Relaxed structures: WMoN

Films of WMoN with (110) faces were cut to different thicknesses. Each has the bulk's composition, and bare surfaces. Indices refer to the conventional cell of the ordered crystal (P2/m). The in-plane lattice was held at the bulk's, and all atoms relaxed.

WMoN (P2/m), relaxed in PBE:
{"group": "P2/m", "cell": {"a": 5.026, "b": 2.893, "c": 5.291, "beta": 108.51}, "sites": [["Mo", "2m", 0.2436, 0, 0.7258], ["N", "1a", 0, 0, 0], ["N", "1e", 0.5, 0.5, 0], ["W", "2n", 0.2597, 0.5, 0.2708]]}

The (110) surface of WMoN (P2/m), 4.9 Å film, relaxed in PBE:
12
Lattice="5.2905 -0.0003 0 -1.5951 5.575 0 0 0 16.6784" pbc="T T F"
N 4.057 0.863 6.495
N 3.287 3.631 6.657
W 2.366 1.936 7.138
Mo -0.249 2.456 7.242
Mo 1.513 4.765 7.225
W -1.095 5.293 7.205
Mo 2.35 4.186 9.437
W 3.196 1.349 9.473
Mo 0.587 1.877 9.453
W -0.265 4.706 9.54
N 4.104 3.011 10.022
N 4.929 0.204 10.184

The (110) surface of WMoN (P2/m), 4.9 Å film, relaxed in r2SCAN:
12
Lattice="5.2949 0.0096 0 -1.586 5.5358 0 0 0 16.6784" pbc="T T F"
N 4.073 0.85 6.503
N 3.305 3.6 6.671
W 2.384 1.914 7.151
Mo -0.233 2.429 7.235
Mo 1.532 4.726 7.241
W -1.077 5.245 7.201
Mo 0.583 1.877 9.438
Mo 2.348 4.174 9.443
W 3.192 1.358 9.478
W -0.269 4.689 9.527
N 4.104 3.012 10.007
N 4.923 0.227 10.176

The (110) surface of WMoN (P2/m), 7.4 Å film, relaxed in PBE:
18
Lattice="5.2905 -0.0003 0 -1.5951 5.575 0 0 0 19.1517" pbc="T T F"
Mo 0.222 3.085 6.733
W 0.982 0.288 6.767
N 4.504 1.296 7.013
N 3.71 4.075 7.054
W 2.697 2.272 7.6
Mo 1.859 5.068 7.608
Mo 0.212 1.572 9.027
W -0.599 4.366 9.043
N 3.696 2.57 9.576
N 2.898 5.357 9.576
W 2.699 0.773 10.109
Mo 1.888 3.567 10.125
Mo 0.241 0.071 11.544
W -0.596 2.867 11.552
N 3.682 1.064 12.098
N 2.887 3.843 12.139
Mo 1.879 2.054 12.419
W 1.119 4.852 12.385

The (110) surface of WMoN (P2/m), 7.4 Å film, relaxed in r2SCAN:
18
Lattice="5.2949 0.0096 0 -1.586 5.5358 0 0 0 19.1517" pbc="T T F"
W 0.983 0.288 6.793
Mo 0.231 3.067 6.753
N 4.509 1.294 7.051
N 3.722 4.053 7.098
W 2.692 2.254 7.616
Mo 1.857 5.031 7.624
Mo 0.22 1.565 9.033
W -0.588 4.338 9.052
N 3.703 2.56 9.576
N 2.91 5.328 9.576
W 2.7 0.772 10.099
Mo 1.892 3.545 10.119
Mo 0.255 0.079 11.528
W -0.58 2.856 11.536
N 3.685 1.066 12.054
N 2.898 3.826 12.1
Mo 1.881 2.043 12.399
W 1.129 4.822 12.359

The (110) surface of WMoN (P2/m), 9.9 Å film, relaxed in PBE:
24
Lattice="5.2905 -0.0003 0 -1.5951 5.575 0 0 0 21.6251" pbc="T T F"
W 0.969 0.289 6.774
Mo 0.205 3.084 6.752
N 4.485 1.286 7.038
N 3.688 4.067 7.065
W 2.678 2.257 7.634
Mo 1.839 5.053 7.627
Mo 0.188 1.569 9.024
W -0.631 4.36 9.034
N 3.705 2.572 9.645
N 2.907 5.362 9.639
W 2.657 0.757 10.076
Mo 1.845 3.559 10.097
Mo 0.256 0.078 11.528
W -0.557 2.88 11.549
N 3.686 1.064 11.98
N 2.889 3.85 11.986
Mo 1.913 2.068 12.601
W 1.137 4.852 12.591
W 4.714 1.38 13.991
Mo 3.957 4.159 13.998
N 2.906 2.351 14.587
N 2.108 5.145 14.56
Mo 1.896 0.552 14.873
W 1.132 3.348 14.851

The (110) surface of WMoN (P2/m), 9.9 Å film, relaxed in r2SCAN:
24
Lattice="5.2949 0.0096 0 -1.586 5.5358 0 0 0 21.6251" pbc="T T F"
W 0.977 0.293 6.812
Mo 0.219 3.071 6.783
N 4.498 1.286 7.089
N 3.707 4.048 7.117
W 2.681 2.24 7.664
Mo 1.846 5.017 7.653
Mo 0.205 1.565 9.039
W -0.61 4.337 9.052
N 3.717 2.565 9.646
N 2.925 5.334 9.642
W 2.668 0.757 10.075
Mo 1.857 3.539 10.097
Mo 0.253 0.078 11.528
W -0.558 2.86 11.55
N 3.687 1.062 11.979
N 2.893 3.829 11.983
Mo 1.904 2.052 12.586
W 1.133 4.816 12.573
W 4.723 1.387 13.962
Mo 3.972 4.145 13.972
N 2.907 2.34 14.536
N 2.111 5.115 14.508
Mo 1.89 0.546 14.842
W 1.133 3.325 14.814
